Relaxed structures: Pt5Cu

In Pt5Cu, every Cu atom was replaced by Ag or Au. Each began in the structure of Pt5Cu, and the atoms and the lattice relaxed within its symmetry.

Pt5Cu (P-62m), relaxed in PBEsol (our DFT code):
{"group": "P-62m", "cell": {"a": 4.712, "c": 4.553}, "sites": [["Cu", "1a", 0, 0, 0], ["Pt", "2c", "1/3", "2/3", 0], ["Pt", "3g", 0, 0.3333, 0.5]]}

Pt5Cu (P-62m), relaxed in optB88-vdW (SIESTA):
{"group": "P-62m", "cell": {"a": 4.787, "c": 4.636}, "sites": [["Cu", "1a", 0, 0, 0], ["Pt", "2c", "1/3", "2/3", 0], ["Pt", "3g", 0, 0.333, 0.5]]}

Pt5Ag (P-62m), relaxed in r2SCAN (our DFT code):
{"group": "P-62m", "cell": {"a": 4.821, "c": 4.664}, "sites": [["Ag", "1a", 0, 0, 0], ["Pt", "2c", "1/3", "2/3", 0], ["Pt", "3g", 0, 0.346, 0.5]]}

Pt5Ag (P-62m), relaxed in HSE06 (our DFT code):
{"group": "P-62m", "cell": {"a": 4.783, "c": 4.707}, "sites": [["Ag", "1a", 0, 0, 0], ["Pt", "2c", "1/3", "2/3", 0], ["Pt", "3g", 0, 0.3458, 0.5]]}

Pt5Ag (P-62m), relaxed in optB88-vdW (SIESTA):
{"group": "P-62m", "cell": {"a": 4.877, "c": 4.711}, "sites": [["Ag", "1a", 0, 0, 0], ["Pt", "2c", "1/3", "2/3", 0], ["Pt", "3g", 0, 0.3451, 0.5]]}

Pt5Au (P-62m), relaxed in PBEsol (our DFT code):
{"group": "P-62m", "cell": {"a": 4.776, "c": 4.687}, "sites": [["Au", "1a", 0, 0, 0], ["Pt", "2c", "1/3", "2/3", 0], ["Pt", "3g", 0, 0.3407, 0.5]]}

Pt5Au (P-62m), relaxed in r2SCAN (our DFT code):
{"group": "P-62m", "cell": {"a": 4.796, "c": 4.74}, "sites": [["Au", "1a", 0, 0, 0], ["Pt", "2c", "1/3", "2/3", 0], ["Pt", "3g", 0, 0.3416, 0.5]]}

Pt5Au (P-62m), relaxed in optB88-vdW (SIESTA):
{"group": "P-62m", "cell": {"a": 4.868, "c": 4.774}, "sites": [["Au", "1a", 0, 0, 0], ["Pt", "2c", "1/3", "2/3", 0], ["Pt", "3g", 0, 0.3435, 0.5]]}

Pt5Au (P-62m), held on the lattice of Pt5Cu, relaxed in PBEsol (our DFT code):
{"group": "P-62m", "cell": {"a": 4.712, "c": 4.553}, "sites": [["Au", "1a", 0, 0, 0], ["Pt", "2c", "1/3", "2/3", 0], ["Pt", "3g", 0, 0.3394, 0.5]]}

Pt5Au (P-62m), held on the lattice of Pt5Cu, relaxed in r2SCAN (our DFT code):
{"group": "P-62m", "cell": {"a": 4.733, "c": 4.593}, "sites": [["Au", "1a", 0, 0, 0], ["Pt", "2c", "1/3", "2/3", 0], ["Pt", "3g", 0, 0.3401, 0.5]]}

Pt5Au (P-62m), held on the lattice of Pt5Cu, relaxed in optB88-vdW (SIESTA):
{"group": "P-62m", "cell": {"a": 4.787, "c": 4.636}, "sites": [["Au", "1a", 0, 0, 0], ["Pt", "2c", "1/3", "2/3", 0], ["Pt", "3g", 0, 0.3412, 0.5]]}
